Computed properties of BaZrAl4Si4 (P2/m)

BaZrAl4Si4 was built from BaZrAl4Ge4 (P2/m; itself made from LaAl2Ge2 by substitution) by replacing Ge by Si.

Structure relaxed by PBE in the program VASP. Relaxed separately: the machine-learned potential MACE-MPA-0.

Computing times, on virtual CPUs of a shared server
Method | k-points | One run
PBE (VASP) | 5×8×5 | 4.3 min on 1 CPU
MACE-MPA-0 | n/a | under 1 s on 1 CPU
One run is the wall time to compute the 10-atom cell from scratch, at fixed geometry with those k-points, plus any analysis of its bands, orbitals and charges, which differs between methods.

The density of states is a broadened average over interpolated bands, and can be 20% or more from the value at the Fermi level itself. A review of the runs doubts the density of states, as the k-mesh, or the interpolation on it, may be too coarse.

The crystal is monoclinic (P2/m). Its primitive cell in POSCAR format:
BaZrAl4Si4
1.0
0 6.9226 0.0115
4.1807 0 0
0 0.068 -7.2603
Al Si Zr Ba
4 4 1 1
Direct
0.6558 0.5 0.8224
0.3878 0 0.6639
0.6122 0 0.3361
0.3442 0.5 0.1776
0.2865 0.5 0.8192
0.7614 0 0.6437
0.2386 0 0.3563
0.7135 0.5 0.1808
0 0.5 0.5
0 0 0

Method | Formation energy (eV/atom) | Volume per atom (Å³) | Bulk modulus (GPa) | Density of states within 0.4 eV of E_F (states/eV per atom)
PBE | −0.187 | 21.01 | n/a | 0.37
MACE-MPA-0 | −0.202 | 20.88 | 71 | n/a

It has no band gap in PBE.

At 0 K, MACE-MPA-0 finds no imaginary vibration in a supercell of 40 atoms.